Relaxed structures: VSnPtSe6

A uniaxial stress strained VSnPtSe6 along [11-20]. Positive strain is tensile. The atoms and the rest of the lattice relaxed, so that the only stress is the imposed one.

VSnPtSe6 (P3m1), +0.5% uniaxial strain along [11-20], spin-polarized, relaxed in rev-vdW-DF2 (VASP):
{"group": "Cm", "cell": {"a": 6.429, "b": 3.738, "c": 16.894, "beta": 90.2}, "sites": [["Pt", "2a", 0.4998, 0.5, 0.0104], ["Se", "2a", 0.1664, 0.5, 0.0883], ["Se", "2a", 0.1665, 0.5, 0.4043], ["Se", "2a", 0.1672, 0.5, 0.7654], ["Se", "2a", 0.3329, 0, 0.2393], ["Se", "2a", 0.3332, 0, 0.9318], ["Se", "2a", 0.3334, 0, 0.5701], ["Sn", "2a", 0.0003, 0, 0.6674], ["V", "2a", 0.0001, 0, 0.323]]}

VSnPtSe6 (P3m1), +1% uniaxial strain along [11-20], spin-polarized, relaxed in rev-vdW-DF2 (VASP):
{"group": "Cm", "cell": {"a": 6.417, "b": 3.756, "c": 16.861, "beta": 90.39}, "sites": [["Pt", "2a", 0.4997, 0.5, 0.0103], ["Se", "2a", 0.1663, 0.5, 0.0882], ["Se", "2a", 0.1663, 0.5, 0.4042], ["Se", "2a", 0.1678, 0.5, 0.7656], ["Se", "2a", 0.3325, 0, 0.2393], ["Se", "2a", 0.3332, 0, 0.9317], ["Se", "2a", 0.3335, 0, 0.5702], ["Sn", "2a", 0.0006, 0, 0.6675], ["V", "2a", 0.0001, 0, 0.323]]}

VSnPtSe6 (P3m1), +1.5% uniaxial strain along [11-20], spin-polarized, relaxed in rev-vdW-DF2 (VASP):
{"group": "Cm", "cell": {"a": 6.406, "b": 3.775, "c": 16.826, "beta": 90.59}, "sites": [["Pt", "2a", 0.4995, 0.5, 0.0101], ["Se", "2a", 0.1661, 0.5, 0.088], ["Se", "2a", 0.1661, 0.5, 0.4042], ["Se", "2a", 0.1686, 0.5, 0.7659], ["Se", "2a", 0.3319, 0, 0.2392], ["Se", "2a", 0.333, 0, 0.9316], ["Se", "2a", 0.3336, 0, 0.5702], ["Sn", "2a", 0.0011, 0, 0.6677], ["V", "2a", 0.0002, 0, 0.323]]}

VSnPtSe6 (P3m1), +1.5% uniaxial strain along [11-20], other dimensions held, spin-polarized, relaxed in rev-vdW-DF2 (VASP):
{"group": "Cm", "cell": {"a": 6.442, "b": 3.775, "c": 16.926, "beta": 90.0}, "sites": [["Pt", "2a", 0.0007, 0, 0.9893], ["Se", "2a", 0.1639, 0.5, 0.5968], ["Se", "2a", 0.1658, 0.5, 0.9121], ["Se", "2a", 0.1667, 0.5, 0.2351], ["Se", "2a", 0.3329, 0, 0.7604], ["Se", "2a", 0.3347, 0, 0.4294], ["Se", "2a", 0.3357, 0, 0.0671], ["Sn", "2a", 0.0006, 0, 0.3326], ["V", "2a", 0.499, 0.5, 0.6773]]}
